NpSbS (P4/nmm)

This crystal was derived from NpSbTe (P4/nmm) by replacing Te by S.

Structure relaxed by PBEsol in our DFT code. Also run on that structure: the hybrid HSE06 (VASP).

Computing times, on virtual CPUs of a shared AMD EPYC server
Method | k-points | One run
PBEsol (our DFT code) | 8×8×4 | 1.9 min on 1 CPU
r2SCAN (our DFT code) | 8×8×4 | 93 s on 1 CPU
HSE06 (VASP) | 8×8×4 | not given
HSE06 (our DFT code) | 7×7×3 | 2 min on 6 CPUs
One run is the wall time to compute the 6-atom cell from scratch, at fixed geometry with those k-points, plus any analysis of its bands, orbitals and charges, which differs between methods. HSE06 (VASP) takes its exact exchange from every second k-point along each axis.

The formation energy's elemental references include the S8 molecule. In compounds of U, Np and Pu the orbital moment opposes the spin and is usually the larger, so a spin moment doesn't compare with a measured moment. Several 5f metals to which DFT gives moments, such as δ-Pu and UAl2, really have no magnetic order. Spin-orbit coupling is strong in a 5f shell, and a method leaves it out unless its name or settings say otherwise. PBEsol: Without a Hubbard U, the 5f levels lie too near the Fermi level, and PBEsol's volumes for magnetic 5f compounds are typically 4 to 5% below the measured ones. HSE06: A partly filled 5f shell can settle in one of several states, which need not be the lowest, nor the same in every cell. HSE06 tends to make a metal's bands too wide and its moments too large, so a GGA is often nearer to measurement. Bulk NpSbS was computed with parallel spins. At its relaxed geometry under PBEsol, the lower of two antiparallel starts ends about 70 meV per magnetic atom higher, and no other order was tried.

The crystal is tetragonal (P4/nmm). Its primitive cell in JSON:
{"lattice_angstrom": [[4.0126, 0.0, 0.0], [0.0, 4.0126, 0.0], [0.0, 0.0, 8.2406]], "species": ["Sb", "Sb", "S", "S", "Np", "Np"], "fractional": [[0.0, 0.0, 0.0], [0.5, 0.5, 0.0], [0.0, 0.5, 0.3626], [0.5, 0.0, 0.6374], [0.0, 0.5, 0.6891], [0.5, 0.0, 0.3109]]}

Property | Method and value
Formation energy (eV/atom) | PBEsol gives −0.837
Spin moment per atom (μB) | PBEsol gives 1.27, HSE06 gives 1.33
Volume per atom (Å³) | PBEsol gives 22.11
Bulk modulus (GPa) | PBEsol gives 84

It has no band gap in PBEsol, and the states at the Fermi level are mainly Np f. It has none in HSE06 either. r2SCAN in our DFT code disagrees on the formation energy, giving −1.481 eV/atom. The hybrid HSE06 in our DFT code disagrees on the volume per atom, giving 24.60 Å³. r2SCAN-L in the program VASP has no result, as it failed a test of convergence.

At 0 K, PBEsol finds no imaginary vibration at the zone centre.